Computed properties of Ag2MgI4 (Cmmm)

This crystal was modelled from Li2MgCl4 (Cmmm) by replacing Cl by I, then replacing Li by Ag.

Method
GPAW relaxed the cell in PBEsol, with GPAW's PBE PAW data sets, plane waves to 550 eV, Gaussian smearing of 0.02 eV. A copy was also relaxed with the hybrid HSE06 (VASP) and the machine-learned potential PET-OMAD-S+D3(BJ).

Computing times, on virtual CPUs of a shared Intel Xeon server
Method | k-points | One run
PBEsol (GPAW) | 4×4×6 | 1.8 min on 2 CPUs
r2SCAN (VASP) | 4×4×6 | not given
rMGGAC (VASP) | 4×4×6 | not given
r2SCAN0 (VASP) | 2×2×4 | not given
HSE06 (VASP) | 3×3×4 | not given
PET-OMAD-S+D3(BJ) | n/a | under 1 s on 1 CPU
One run is the wall time to compute the 7-atom cell from scratch, at fixed geometry with those k-points, plus any analysis of its bands, orbitals and charges, which differs between methods. Semilocal runs correct the energies, forces and stresses of HSE06 (VASP) for a coarse k-mesh, and a single run's time leaves them out.

Spin-orbit coupling is left out of the properties listed below, though the crystal holds I. The formation energy's elemental references include the I2 molecule. The HSE06 k-mesh is coarse, which can put its gap about 0.1 eV off.

Structure
The crystal is orthorhombic (Cmmm). Its primitive cell in extended XYZ format, in Å:
7
Lattice="4.2734 -5.9775 0 4.2734 5.9775 0 0 0 4.1893" pbc="T T T"
Ag 2.137 2.989 0
Ag 2.137 -2.989 0
Mg 4.273 0 2.095
I 2.226 0 0
I 6.321 0 0
I 4.273 -2.914 2.095
I 4.273 2.914 2.095

Properties
Band gap (eV): PBEsol gives 0.35, HSE06 gives 1.83
Formation energy (eV/atom): PBEsol gives −0.726, HSE06 gives −0.772, PET-OMAD-S+D3(BJ) gives −0.806
Volume per atom (Å³): PBEsol gives 30.57, HSE06 gives 32.71, PET-OMAD-S+D3(BJ) gives 28.63
Bulk modulus (GPa): PBEsol gives 31, PET-OMAD-S+D3(BJ) gives 36

In PBEsol the gap is nearly direct; the valence edge is mainly I p and Ag d; the conduction edge is mainly Ag s. r2SCAN0 typically makes a semiconductor's gap 0.7 eV too wide. The hybrid r2SCAN0 in the program VASP disagrees on the band gap, giving 2.64 eV. Local-orbital vdW-DF2 in the program SIESTA disagrees on the formation energy, giving −1.026 eV/atom.

Stability
At 0 K, PBEsol finds no imaginary vibration at the zone centre, though PBEsol in the program VASP finds a vibration that is very soft or unstable.